Computed properties of HfZrCO (P3m1)

This crystal was built from HfZrCN (P3m1; itself made from ZrN by substitution) by replacing N by O.

Method
PBEsol: plane-wave DFT, gave the structure
SevenNet-l3i5: machine-learned potential, relaxed for itself

Computing times, on virtual CPUs of a shared Intel Xeon (Granite Rapids) server
Method | k-points | Work | Runs | Total CPU time
PBEsol | 13×13×7 or 15×15×8 | 4 cells of 4 atoms, relaxed, some with phonons, elastic constants, plasma energy and resistivity | 143 | 11 h
SevenNet-l3i5 | n/a | 4 cells of 4 atoms, relaxed, some with phonons and elastic constants | 124 | 2.6 min
This crystal was computed as one of a series. A total includes any relaxation, mostly from another method's geometry, and further runs for band edges, spin states, other properties or references, whose cells and meshes can differ.

The formation energy's elemental references include diamond-cubic C. The plasma energy is the unscreened one, from the bands' slopes on the Fermi surface, which was sampled on a fine grid of its own, and not on the k-mesh. It is not the plasmon's energy, which is shifted by transitions between bands. Among metals that have been measured, Drude fits to optical data mostly come within 10% of such values for simple and noble metals. They are up to about 40% lower for transition metals and their compounds, and lower still for strongly correlated ones. The mean over directions is a root mean square. Spin-orbit coupling can matter with Hf: in tests on metals with 5d elements, it lowered the plasma energy by 5% typically and 17% at most. The resistivity is only the part that phonons cause in a perfect, ordered crystal, by the Boltzmann equation with harmonic phonons and no thermal expansion. In tests, half of 39 compounds measured 1.2 to 2 times PBEsol's, in part from their defects. A third measured more, carbides often several times as much, and a few somewhat less. Oxides are less sure: PBEsol's is a quarter of a clean crystal's in IrO₂, and too high in RuO₂. Spin-orbit coupling is left out, and can matter with Hf: in tests with Ta, W, Re, Ir and Pt, leaving it out put the resistivity 4 to 36% low. The mean over directions is the inverse of the mean conductivity, and is near a polycrystal's value.

Structure
The crystal is trigonal (P3m1). Its primitive cell in JSON:
{"lattice_angstrom": [[3.1735, 0.0, 0.0], [-1.5868, 2.7483, 0.0], [0.0, 0.0, 5.5579]], "species": ["C", "O", "Zr", "Hf"], "fractional": [[0.0, 0.0, 0.996], [0.0, 0.0, 0.5023], [0.3333, 0.6667, 0.2339], [0.6667, 0.3333, 0.7678]]}

Stability
At 0 K, PBEsol finds no imaginary vibration in a supercell of 72 atoms.

Properties
Formation energy (eV/atom): PBEsol gives −1.807, SevenNet-l3i5 gives −1.734
Volume per atom (Å³): PBEsol gives 12.12, SevenNet-l3i5 gives 12.75
Resistivity from phonons at 300 K (mean over directions), in μΩ cm: PBEsol gives 43.0
Drude plasma energy (mean over directions), in eV: PBEsol gives 3.21

It has no band gap in PBEsol, and the states at the Fermi level are mainly Zr d and Hf d.